Relaxed structures: ScV2B6

In ScV2B6, every V atom was replaced by Ti, Mo or W. Each began in the structure of ScV2B6, and the atoms and the lattice relaxed within its symmetry.

ScV2B6 (P6/mmm), relaxed in optB88-vdW (VASP):
{"group": "P6/mmm", "cell": {"a": 5.247, "c": 3.207}, "sites": [["B", "6k", 0, 0.3378, 0.5], ["Sc", "1a", 0, 0, 0], ["V", "2c", "1/3", "2/3", 0]]}

ScV2B6 (P6/mmm), relaxed in r2SCAN-L (VASP):
{"group": "P6/mmm", "cell": {"a": 5.237, "c": 3.197}, "sites": [["B", "6k", 0, 0.3379, 0.5], ["Sc", "1a", 0, 0, 0], ["V", "2c", "1/3", "2/3", 0]]}

ScV2B6 (P6/mmm), relaxed in LAK (VASP):
{"group": "P6/mmm", "cell": {"a": 5.263, "c": 3.215}, "sites": [["B", "6k", 0, 0.338, 0.5], ["Sc", "1a", 0, 0, 0], ["V", "2c", "1/3", "2/3", 0]]}

ScTi2B6 (P6/mmm), relaxed in PBEsol (our DFT code):
{"group": "P6/mmm", "cell": {"a": 5.285, "c": 3.28}, "sites": [["B", "6k", 0, 0.3364, 0.5], ["Sc", "1a", 0, 0, 0], ["Ti", "2c", "1/3", "2/3", 0]]}

ScTi2B6 (P6/mmm), relaxed in optB88-vdW (VASP):
{"group": "P6/mmm", "cell": {"a": 5.305, "c": 3.332}, "sites": [["B", "6k", 0, 0.3365, 0.5], ["Sc", "1a", 0, 0, 0], ["Ti", "2c", "1/3", "2/3", 0]]}

ScTi2B6 (P6/mmm), relaxed in r2SCAN-L (VASP):
{"group": "P6/mmm", "cell": {"a": 5.299, "c": 3.327}, "sites": [["B", "6k", 0, 0.3365, 0.5], ["Sc", "1a", 0, 0, 0], ["Ti", "2c", "1/3", "2/3", 0]]}

ScTi2B6 (P6/mmm), relaxed in LAK (VASP):
{"group": "P6/mmm", "cell": {"a": 5.326, "c": 3.349}, "sites": [["B", "6k", 0, 0.3366, 0.5], ["Sc", "1a", 0, 0, 0], ["Ti", "2c", "1/3", "2/3", 0]]}

ScMo2B6 (P6/mmm), relaxed in PBEsol (our DFT code):
{"group": "P6/mmm", "cell": {"a": 5.318, "c": 3.234}, "sites": [["B", "6k", 0, 0.3343, 0.5], ["Mo", "2c", "1/3", "2/3", 0], ["Sc", "1a", 0, 0, 0]]}

ScMo2B6 (P6/mmm), relaxed in r2SCAN-L (VASP):
{"group": "P6/mmm", "cell": {"a": 5.281, "c": 3.365}, "sites": [["B", "6k", 0, 0.335, 0.5], ["Mo", "2c", "1/3", "2/3", 0], ["Sc", "1a", 0, 0, 0]]}

ScMo2B6 (P6/mmm), relaxed in LAK (VASP):
{"group": "P6/mmm", "cell": {"a": 5.319, "c": 3.366}, "sites": [["B", "6k", 0, 0.335, 0.5], ["Mo", "2c", "1/3", "2/3", 0], ["Sc", "1a", 0, 0, 0]]}

ScW2B6 (P6/mmm), relaxed in PBEsol (our DFT code):
{"group": "P6/mmm", "cell": {"a": 5.307, "c": 3.249}, "sites": [["B", "6k", 0, 0.3341, 0.5], ["Sc", "1a", 0, 0, 0], ["W", "2c", "1/3", "2/3", 0]]}

ScW2B6 (P6/mmm), relaxed in r2SCAN-L (VASP):
{"group": "P6/mmm", "cell": {"a": 5.292, "c": 3.335}, "sites": [["B", "6k", 0, 0.3345, 0.5], ["Sc", "1a", 0, 0, 0], ["W", "2c", "1/3", "2/3", 0]]}

ScW2B6 (P6/mmm), relaxed in LAK (VASP):
{"group": "P6/mmm", "cell": {"a": 5.318, "c": 3.321}, "sites": [["B", "6k", 0, 0.3348, 0.5], ["Sc", "1a", 0, 0, 0], ["W", "2c", "1/3", "2/3", 0]]}

ScTi2B6 (P6/mmm), held on the lattice of ScV2B6, relaxed in r2SCAN (our DFT code):
{"group": "P6/mmm", "cell": {"a": 5.239, "c": 3.181}, "sites": [["B", "6k", 0, 0.3367, 0.5], ["Sc", "1a", 0, 0, 0], ["Ti", "2c", "1/3", "2/3", 0]]}

ScTi2B6 (P6/mmm), held on the lattice of ScV2B6, relaxed in PBEsol (our DFT code):
{"group": "P6/mmm", "cell": {"a": 5.226, "c": 3.143}, "sites": [["B", "6k", 0, 0.3366, 0.5], ["Sc", "1a", 0, 0, 0], ["Ti", "2c", "1/3", "2/3", 0]]}

ScTi2B6 (P6/mmm), held on the lattice of ScV2B6, relaxed in r2SCAN-L (VASP):
{"group": "P6/mmm", "cell": {"a": 5.237, "c": 3.197}, "sites": [["B", "6k", 0, 0.3367, 0.5], ["Sc", "1a", 0, 0, 0], ["Ti", "2c", "1/3", "2/3", 0]]}

ScTi2B6 (P6/mmm), held on the lattice of ScV2B6, relaxed in LAK (VASP):
{"group": "P6/mmm", "cell": {"a": 5.263, "c": 3.215}, "sites": [["B", "6k", 0, 0.3367, 0.5], ["Sc", "1a", 0, 0, 0], ["Ti", "2c", "1/3", "2/3", 0]]}
